Mo3CP (Cmcm)

This crystal was modelled from V3CAs (Cmcm) by replacing V by Mo, then replacing As by P.

How was it computed?
r2SCAN: meta-GGA DFT (our DFT code), gave the structure
HSE06: hybrid DFT (our DFT code), relaxed for itself
PBEsol: plane-wave DFT (our DFT code), relaxed for itself

Computing times, on virtual CPUs of a shared AMD EPYC server
Method | k-points | One run
r2SCAN (our DFT code) | 10×10×4 | 84 s on 1 CPU
r2SCAN (VASP) | 10×10×4 | not given
PBEsol (our DFT code) | 10×10×4 | 53 s on 1 CPU
r2SCAN+D3(BJ)-ATM (our DFT code) | 10×10×4 | 56 s on 1 CPU
TM (VASP) | 10×10×4 | not given
HSE06 (our DFT code) | 10×10×4 | 48 s on 8 CPUs
HISS (our DFT code) | 10×10×4 | 66 s on 8 CPUs
One run is the wall time to compute the 10-atom cell from scratch, at fixed geometry with those k-points, plus any analysis of its bands, orbitals and charges, which differs between methods.

A machine-learned potential finds that this structure, once disturbed, distorts and gains at least 30 meV per atom. The formation energy's elemental references include diamond-cubic C and orthorhombic P. HSE06 tends to make a metal's bands too wide and its moments too large, so a GGA is often nearer to measurement. The density of states is a broadened average over interpolated bands, and can be 20% or more from the value at the Fermi level itself. The k-mesh alone can make changes of about 3% in the density of states, so its trend here is hardly resolved.

What does the calculation predict?
Method | Formation energy (eV/atom) | Volume per atom (Å³) | Density of states within 0.4 eV of E_F (states/eV per atom)
r2SCAN | −0.278 | 12.77 | 0.66
HSE06 | −0.264 | 12.50 | 0.52
PBEsol | −0.341 | 12.56 | 0.69

It has no band gap in r2SCAN, and the states at the Fermi level are mainly Mo d. It has none in HSE06 or HISS either.

What is known of its stability?
At 0 K, PBEsol finds it unstable against strain.

Where are the atoms?
The crystal is orthorhombic (Cmcm). Its primitive cell in extended XYZ format, in Å:
10
Lattice="4.5332 2.9463 0 -5.4051 0.1228 0 0 0 7.7468" pbc="T T T"
C 0 0 0
C 0 0 3.873
Mo 3.792 2.736 1.937
Mo -4.664 0.333 5.81
Mo 0.894 1.912 0.482
Mo -1.766 1.157 7.265
Mo -1.766 1.157 4.355
Mo 0.894 1.912 3.392
P -2.886 0.838 1.937
P 2.014 2.231 5.81